Relaxed structures: Sb4S3Se3

In Sb4S3Se3, one Se atom in 12 (site 5 of 6) was replaced by As or Te. All runs used one cell of 40 atoms, in which the atoms and the lattice relaxed.

As substituting for Se (site 5 of 6) in Sb4S3Se3 (Pm), 1 in 12, relaxed in PBE+D3(BJ) (VASP):
40
Lattice="0 -7.7962 0 11.0768 0 0.0661 0.0697 3.8981 11.4455" pbc="T T T"
Sb 3.612 -5.847 0.296
Sb 3.595 -1.949 0.28
Se 9.592 -5.847 0.666
Se 9.597 -1.949 0.682
Se 4.963 -3.896 1.609
Se 4.963 -0.002 1.609
Sb 0.427 -3.902 1.795
Sb 0.427 0.004 1.795
S 2.16 -5.847 2.422
S 2.152 -1.949 2.418
S 7.75 -3.877 3.357
S 7.75 -0.021 3.357
Sb 5.986 -5.847 4.115
Sb 6.106 -1.949 4.089
S 10.46 -5.847 4.227
S 10.547 -1.949 4.293
S 4.244 -3.933 5.222
S 4.244 0.035 5.222
Sb 9.245 -3.915 5.445
Sb 9.245 0.017 5.445
Sb 1.832 -1.949 5.819
Sb 2.069 1.949 5.908
Se 7.235 -1.949 6.469
Se 7.187 1.949 6.469
S 0.694 -3.896 7.016
S 0.694 -0.002 7.016
Sb 5.057 -3.93 7.593
Sb 5.057 0.032 7.593
Se 3.273 -1.949 8.21
As 3.266 1.949 8.333
Se 8.897 -3.905 8.927
Se 8.897 0.007 8.927
Sb 10.692 -1.949 9.672
Sb 10.704 1.949 9.695
S 6.19 -1.949 10.068
S 6.175 1.949 10.071
Se 1.566 -3.898 10.806
Se 1.566 0 10.806
Sb 7.407 -3.894 11.245
Sb 7.407 -0.004 11.245

Te substituting for Se (site 5 of 6) in Sb4S3Se3 (Pm), 1 in 12, relaxed in PBE+D3(BJ) (VASP):
40
Lattice="0 -7.8529 0 11.1644 0 0.0814 0.0861 3.9264 11.4385" pbc="T T T"
Sb 3.612 -5.89 0.308
Sb 3.612 -1.963 0.353
Se 9.684 -5.89 0.704
Se 9.677 -1.963 0.708
Se 4.981 -3.937 1.615
Se 4.981 0.01 1.615
Sb 0.408 -3.928 1.785
Sb 0.408 0.002 1.785
S 2.144 -5.89 2.407
S 2.134 -1.963 2.437
S 7.805 -3.946 3.368
S 7.805 0.02 3.368
Sb 6.115 -5.89 4.08
Sb 6.069 -1.963 4.087
S 10.604 -5.89 4.306
S 10.585 -1.963 4.299
S 4.332 -3.903 5.223
S 4.332 -0.023 5.223
Sb 9.326 -3.911 5.444
Sb 9.326 -0.015 5.444
Sb 1.852 1.963 5.786
Sb 1.994 -1.963 5.869
Se 7.259 -1.963 6.442
Se 7.2 1.963 6.486
S 0.699 -3.915 6.967
S 0.699 -0.012 6.967
Sb 5.257 -3.894 7.545
Sb 5.257 -0.033 7.545
Se 3.372 -1.963 8.208
Te 3.275 1.963 8.34
Se 8.992 -3.922 8.956
Se 8.992 -0.004 8.956
Sb 10.796 -1.963 9.712
Sb 10.778 1.963 9.71
S 6.268 -1.963 10.086
S 6.274 1.963 10.106
Se 1.579 -3.929 10.813
Se 1.579 0.002 10.813
Sb 7.474 -3.925 11.265
Sb 7.474 -0.001 11.265
